Crystal record: Re3NbS5Se3 (P3m1)

This crystal was built from W3VS5Se3 (P3m1; itself made from WS2 by substitution) by replacing V by Nb, then replacing W by Re.

Method
The geometry is from r2SCAN+D3(BJ) (VASP, 450 eV cutoff) under symmetry constraints. Values from rev-vdW-DF2 (VASP) follow a separate relaxation.

Computing times, on virtual CPUs of a shared Intel Xeon server
Method | k-points | One run
r2SCAN+D3(BJ) (VASP) | 12×12×2 | not given
r2SCAN+D3(BJ) (GPAW) | 12×12×2 | 9.8 min on 8 CPUs
rev-vdW-DF2 (VASP) | 12×12×2 | not given
One run is the wall time to compute the 12-atom cell from scratch, at fixed geometry with those k-points, plus any analysis of its bands, orbitals and charges, which differs between methods.

A machine-learned potential finds that this structure, once disturbed, distorts and gains at least 43 meV per atom. The formation energy's elemental references include the S8 molecule. The density of states is a broadened average over interpolated bands, and can be 20% or more from the value at the Fermi level itself.

Structure
Trigonal, P3m1 (No. 156), with a = 3.328 Å, c = 24.156 Å
S 1a (0, 0, 0.4465), 1a (0, 0, 0.8113), 1b (1/3, 2/3, 0.5672), 1a (0, 0, 0.9296), 1b (1/3, 2/3, 0.6859)
Nb 1b (1/3, 2/3, 0.3834)
Se 1a (0, 0, 0.3121), 1b (1/3, 2/3, 0.0561), 1b (1/3, 2/3, 0.1885)
Re 1a (0, 0, 0.1221), 1a (0, 0, 0.6268), 1b (1/3, 2/3, 0.8705)

Properties
Property | r2SCAN+D3(BJ) | rev-vdW-DF2
Formation energy (eV/atom) | −0.519 | −0.480
Volume per atom (Å³) | 19.30 | 19.08
Density of states within 0.4 eV of E_F (states/eV per atom) | 0.69 | 0.80

It has no band gap in r2SCAN+D3(BJ), and the states at the Fermi level are mainly Re d.